Computed properties of Ca5Au4Tl (P4/mmm)

This crystal was built from Ca5Au4In (P4/mmm) by replacing In by Tl.

How was it computed?
The geometry is from r2SCAN (VASP, 450 eV cutoff) under symmetry constraints. Values from PBEsol (VASP) and the machine-learned potential SevenNet-0 follow a separate relaxation.

Computing times, on virtual CPUs of a shared Intel Xeon server
Method | k-points | One run
r2SCAN (VASP) | 8×8×2 | not given
r2SCAN (GPAW) | 8×8×2 | 4.4 min on 8 CPUs
PBEsol (VASP) | 8×8×2 | not given
MS-B86bl (VASP) | 8×8×2 | not given
SevenNet-0 | n/a | under 1 s on 1 CPU
One run is the wall time to compute the 10-atom cell from scratch, at fixed geometry with those k-points, plus any analysis of its bands, orbitals and charges, which differs between methods.

The density of states is a broadened average over interpolated bands, and can be 20% or more from the value at the Fermi level itself.

Where are the atoms?
The crystal is tetragonal (P4/mmm). Its primitive cell in extended XYZ format, in Å:
10
Lattice="3.6245 0 0 0 3.6245 0 0 0 18.7238" pbc="T T T"
Ca 0 0 0
Ca 0 0 3.585
Ca 0 0 15.138
Ca 0 0 7.175
Ca 0 0 11.548
Tl 1.812 1.812 9.362
Au 1.812 1.812 1.796
Au 1.812 1.812 16.927
Au 1.812 1.812 5.407
Au 1.812 1.812 13.317

What does the calculation predict?
Property | r2SCAN | PBEsol | SevenNet-0
Formation energy (eV/atom) | −0.758 | −0.691 | −0.748
Volume per atom (Å³) | 24.60 | 23.82 | 25.31
Bulk modulus (GPa) | n/a | n/a | 45
Density of states at E_F (states/eV per atom) | 0.60 | 0.63 | n/a

It has no band gap in r2SCAN.

What is known of its stability?
At 0 K, SevenNet-0 finds a vibration that is very soft or unstable.